Relaxed structures: YHg

Films of YHg with (110) faces were cut to different thicknesses. Each has the bulk's composition, and bare surfaces. The in-plane lattice was held at the bulk's, and all atoms relaxed.

YHg (Pm-3m), relaxed in r2SCAN (VASP):
{"group": "Pm-3m", "cell": {"a": 3.706}, "sites": [["Hg", "1a", 0, 0, 0], ["Y", "1b", 0.5, 0.5, 0.5]]}

The (110) surface of YHg (Pm-3m), 7.8 Å film, relaxed in r2SCAN (VASP):
6
Lattice="3.7063 0 0 0 5.2415 0 0 0 18.1847" pbc="T T F"
Y 1.853 0 6.487
Hg 0 2.621 6.528
Hg 0 0 9.092
Y 1.853 2.621 9.092
Y 1.853 0 11.698
Hg 0 2.621 11.656

The (110) surface of YHg (Pm-3m), 7.8 Å film, relaxed in PBEsol (VASP):
6
Lattice="3.6665 0 0 0 5.1852 0 0 0 18.1847" pbc="T T F"
Y 1.833 0 6.52
Hg 0 2.593 6.57
Hg 0 0 9.092
Y 1.833 2.593 9.092
Hg 0 2.593 11.615
Y 1.833 0 11.664

The (110) surface of YHg (Pm-3m), 10.4 Å film, relaxed in r2SCAN (VASP):
8
Lattice="3.7063 0 0 0 5.2415 0 0 0 20.7771" pbc="T T F"
Y 1.853 0 6.469
Hg 0 2.621 6.542
Hg 0 0 9.038
Y 1.853 2.621 9.121
Y 1.853 0 11.656
Hg 0 2.621 11.739
Hg 0 0 14.235
Y 1.853 2.621 14.309

The (110) surface of YHg (Pm-3m), 10.4 Å film, relaxed in PBEsol (VASP):
8
Lattice="3.6665 0 0 0 5.1852 0 0 0 20.7771" pbc="T T F"
Y 1.833 0 6.51
Hg 0 2.593 6.597
Hg 0 0 9.049
Y 1.833 2.593 9.137
Y 1.833 0 11.64
Hg 0 2.593 11.728
Hg 0 0 14.18
Y 1.833 2.593 14.267

The (110) surface of YHg (Pm-3m), 13.0 Å film, relaxed in r2SCAN (VASP):
10
Lattice="3.7063 0 0 0 5.2415 0 0 0 23.3694" pbc="T T F"
Y 1.853 0 6.466
Hg 0 2.621 6.53
Hg 0 0 9.02
Y 1.853 2.621 9.095
Y 1.853 0 11.685
Hg 0 2.621 11.685
Hg 0 0 14.35
Y 1.853 2.621 14.274
Hg 0 2.621 16.839
Y 1.853 0 16.903

The (110) surface of YHg (Pm-3m), 13.0 Å film, relaxed in PBEsol (VASP):
10
Lattice="3.6665 0 0 0 5.1852 0 0 0 23.3694" pbc="T T F"
Y 1.833 0 6.518
Hg 0 2.593 6.594
Hg 0 0 9.043
Y 1.833 2.593 9.122
Y 1.833 0 11.685
Hg 0 2.593 11.685
Y 1.833 2.593 14.248
Hg 0 0 14.327
Hg 0 2.593 16.775
Y 1.833 0 16.851

The (110) surface of YHg (Pm-3m), 15.6 Å film, relaxed in r2SCAN (VASP):
12
Lattice="3.7063 0 0 0 5.2415 0 0 0 25.9618" pbc="T T F"
Y 1.853 0 6.444
Hg 0 2.621 6.509
Hg 0 0 9.02
Y 1.853 2.621 9.085
Y 1.853 0 11.657
Hg 0 2.621 11.683
Hg 0 0 14.279
Y 1.853 2.621 14.305
Y 1.853 0 16.876
Hg 0 2.621 16.942
Hg 0 0 19.453
Y 1.853 2.621 19.518

The (110) surface of YHg (Pm-3m), 15.6 Å film, relaxed in PBEsol (VASP):
12
Lattice="3.6665 0 0 0 5.1852 0 0 0 25.9618" pbc="T T F"
Y 1.833 0 6.515
Hg 0 2.593 6.594
Hg 0 0 9.057
Y 1.833 2.593 9.128
Y 1.833 0 11.668
Hg 0 2.593 11.699
Hg 0 0 14.263
Y 1.833 2.593 14.294
Y 1.833 0 16.834
Hg 0 2.593 16.904
Hg 0 0 19.368
Y 1.833 2.593 19.447
